Relaxed structures: MgSc4CdAl2

Biaxial strain was applied to MgSc4CdAl2 in the (10-10) plane. Positive strain is tensile. Indices refer to the conventional cell of the ordered crystal (R-3m). On the cubic axes of the simpler crystal in which Mg and Cd aren't told apart, (10-10) is of the type {211}. The atoms and the rest of the lattice relaxed, so that the only stress is the imposed one.

MgSc4CdAl2 (R-3m), -1% biaxial strain in the (10-10) plane, relaxed in LDA:
{"group": "C2/m", "cell": {"a": 8.349, "b": 4.742, "c": 8.271, "beta": 110.32}, "sites": [["Al", "4i", 0.2473, 0, 0.7423], ["Cd", "2a", 0, 0, 0], ["Mg", "2d", 0, 0.5, 0.5], ["Sc", "4i", 0.1239, 0, 0.3717], ["Sc", "4i", 0.1263, 0.5, 0.8781]]}

MgSc4CdAl2 (R-3m), -2% biaxial strain in the (10-10) plane, relaxed in LDA:
{"group": "C2/m", "cell": {"a": 8.405, "b": 4.695, "c": 8.236, "beta": 111.24}, "sites": [["Al", "4i", 0.2474, 0, 0.7428], ["Cd", "2a", 0, 0, 0], ["Mg", "2d", 0, 0.5, 0.5], ["Sc", "4i", 0.1241, 0, 0.3723], ["Sc", "4i", 0.1266, 0.5, 0.8779]]}

MgSc4CdAl2 (R-3m), -3% biaxial strain in the (10-10) plane, relaxed in LDA:
{"group": "C2/m", "cell": {"a": 8.479, "b": 4.647, "c": 8.215, "beta": 112.54}, "sites": [["Al", "4i", 0.2477, 0, 0.7435], ["Cd", "2a", 0, 0, 0], ["Mg", "2d", 0, 0.5, 0.5], ["Sc", "4i", 0.1241, 0, 0.3731], ["Sc", "4i", 0.1269, 0.5, 0.8776]]}

MgSc4CdAl2 (R-3m), -3% biaxial strain in the (10-10) plane, other dimensions held, relaxed in LDA:
{"group": "C2/m", "cell": {"a": 8.297, "b": 4.647, "c": 8.088, "beta": 110.0}, "sites": [["Al", "4i", 0.2475, 0, 0.7435], ["Cd", "2a", 0, 0, 0], ["Mg", "2d", 0, 0.5, 0.5], ["Sc", "4i", 0.1247, 0, 0.3731], ["Sc", "4i", 0.1263, 0.5, 0.8771]]}
